Relaxed structures: CaIn

One point defect at a time was put into CaIn: In-on-Ca antisite (12-fold site); C interstitial. The perfect cell has 32 atoms. Its lattice was held, and the atoms relaxed.

A neutral In-on-Ca antisite (12-fold site) in CaIn (I4/mmm), 32-atom cell, relaxed in PBEsol (VASP):
{"group": "I-42m", "cell": {"a": 10.252, "c": 16.613}, "sites": [["Ca", "2a", 0, 0, 0], ["Ca", "4c", 0, 0.5, 0], ["Ca", "4d", 0, 0.5, 0.25], ["Ca", "4e", 0, 0, 0.247], ["Ca", "8i", 0.2436, 0.2436, 0.4811], ["Ca", "8i", 0.2485, 0.2485, 0.7683], ["In", "2b", 0, 0, 0.5], ["In", "16j", 0.0256, 0.2441, 0.6261], ["In", "16j", 0.029, 0.2494, 0.1227]]}

A neutral C interstitial in CaIn (I4/mmm), 32-atom cell, relaxed in PBEsol (VASP):
{"group": "C2/m", "cell": {"a": 19.521, "b": 10.252, "c": 10.252, "beta": 121.68}, "sites": [["C", "2a", 0, 0, 0], ["Ca", "4g", 0, 0.2404, 0], ["Ca", "4h", 0, 0.2479, 0.5], ["Ca", "4i", 0.0199, 0, 0.7798], ["Ca", "4i", 0.0212, 0.5, 0.2695], ["Ca", "4i", 0.2305, 0.5, 0.4819], ["Ca", "4i", 0.2306, 0, 0.9795], ["Ca", "8j", 0.2497, 0.2497, 0.7519], ["In", "4i", 0.1227, 0.5, 0.6546], ["In", "4i", 0.124, 0.5, 0.0936], ["In", "4i", 0.125, 0, 0.5926], ["In", "4i", 0.1298, 0, 0.1657], ["In", "8j", 0.1251, 0.2817, 0.8752], ["In", "8j", 0.128, 0.223, 0.3815]]}
